Relaxed structures: MgLaGa

In MgLaGa, one Mg atom in 9 was replaced by Li or Sn. All runs used one cell of 27 atoms, in which the atoms and the lattice relaxed.

Li substituting for Mg in MgLaGa (P31m), 1 in 9, relaxed in r2SCAN:
27
Lattice="-3.7737 -6.5551 4.6203 7.5637 -0.0095 4.6203 -3.7909 6.566 4.6217" pbc="T T T"
Mg -0.9 -1.55 2.304
Mg 1.792 0.005 2.304
Li -0.894 1.548 2.309
La -2.179 -3.771 4.62
La 1.598 -2.768 4.623
La -3.196 0.015 4.619
Ga -0.002 0.004 4.627
La 4.355 0.002 4.62
La 1.585 2.776 4.619
La -2.173 3.764 4.588
Ga 0.002 -4.372 6.937
Ga -3.764 -2.17 6.93
Ga 3.785 -2.187 6.937
Mg -0.9 -1.571 6.935
Mg 1.811 -0.006 6.935
Mg -0.911 1.578 6.93
Ga -3.786 2.204 6.928
Ga 3.761 2.175 6.93
Ga -0.016 4.38 6.928
La -3.212 0.014 9.243
Ga 0.007 -0.013 9.246
La 1.594 2.788 9.243
La 1.626 -2.816 9.274
Mg -0.907 -1.581 11.553
Mg 1.823 -0.005 11.553
Mg -0.909 1.574 11.555
Ga -0.002 0.003 13.849

Li substituting for Mg in MgLaGa (P31m), 1 in 9, relaxed in PBEsol:
27
Lattice="-3.7294 -6.4628 4.5723 7.4616 -0.0016 4.5723 -3.7332 6.466 4.5739" pbc="T T T"
Mg -0.903 -1.527 2.279
Mg 1.774 0.019 2.279
Li -0.886 1.535 2.289
La -2.137 3.701 4.548
La -2.152 -3.714 4.569
La 1.573 -2.725 4.572
La -3.162 0.007 4.575
Ga -0.009 0.016 4.576
La 4.292 0.007 4.569
La 1.575 2.741 4.575
Ga 0 -4.306 6.861
Ga -3.722 -2.164 6.861
Ga 3.729 -2.153 6.861
Mg -0.896 -1.56 6.861
Mg 1.799 -0.004 6.861
Mg -0.903 1.563 6.862
Ga 3.735 2.141 6.861
Ga -3.733 2.169 6.857
Ga -0.012 4.318 6.857
Ga 3.726 -6.454 9.136
La -3.171 0.008 9.146
Ga 0.008 -0.014 9.149
La 1.579 2.75 9.146
La 1.606 -2.781 9.174
Mg -0.898 -1.569 11.436
Mg 1.808 -0.006 11.436
Mg -0.901 1.56 11.428

Sn substituting for Mg in MgLaGa (P31m), 1 in 9, relaxed in r2SCAN:
27
Lattice="-3.7674 -6.5839 4.6128 7.5855 -0.0293 4.6128 -3.8178 6.6126 4.6123" pbc="T T T"
Mg -0.894 -1.574 2.324
Mg 1.81 -0.013 2.324
Sn -0.944 1.635 2.296
La -2.21 -3.843 4.644
La 1.609 -2.786 4.602
La -3.133 0.023 4.582
La 4.433 -0.008 4.644
La 1.547 2.724 4.582
Ga -3.788 6.561 4.599
Ga 0.039 -0.067 4.651
La -2.236 3.872 4.67
Ga 0.013 -4.421 6.922
Ga 3.822 -2.222 6.922
Ga -3.809 -2.125 6.909
Mg -0.917 -1.603 6.943
Mg 1.847 -0.007 6.943
Mg -0.913 1.581 6.932
Ga -3.81 2.163 6.923
Ga 3.744 2.236 6.909
Ga 0.032 4.381 6.923
La 1.581 -2.739 9.173
La -3.213 -0.001 9.227
Ga -0.01 0.018 9.212
La 1.608 2.782 9.227
Mg -0.924 -1.578 11.491
Mg 1.829 0.011 11.491
Mg -0.927 1.606 11.522

Sn substituting for Mg in MgLaGa (P31m), 1 in 9, relaxed in PBEsol:
27
Lattice="-3.7244 -6.5044 4.5507 7.4952 -0.0268 4.5507 -3.7711 6.5318 4.5513" pbc="T T T"
Mg -0.887 -1.574 2.294
Mg 1.807 -0.019 2.294
Sn -0.933 1.617 2.267
La 1.592 -2.757 4.544
La -3.097 0.024 4.522
La 1.528 2.694 4.522
Ga -3.742 6.481 4.547
La -2.187 -3.795 4.583
Ga 0.036 -0.062 4.581
La 4.38 -0.003 4.583
La -2.206 3.821 4.6
Ga 0.01 -4.367 6.83
Ga 3.776 -2.192 6.83
Ga -3.765 -2.104 6.816
Mg -0.912 -1.592 6.849
Mg 1.835 -0.007 6.849
Mg -0.909 1.574 6.835
Ga -3.765 2.146 6.833
Ga 3.704 2.209 6.816
Ga 0.025 4.334 6.833
La 1.56 -2.703 9.054
La -3.178 -0.001 9.1
Ga -0.013 0.023 9.086
La 1.59 2.752 9.1
Mg -0.917 -1.563 11.336
Mg 1.812 0.013 11.336
Mg -0.92 1.594 11.372
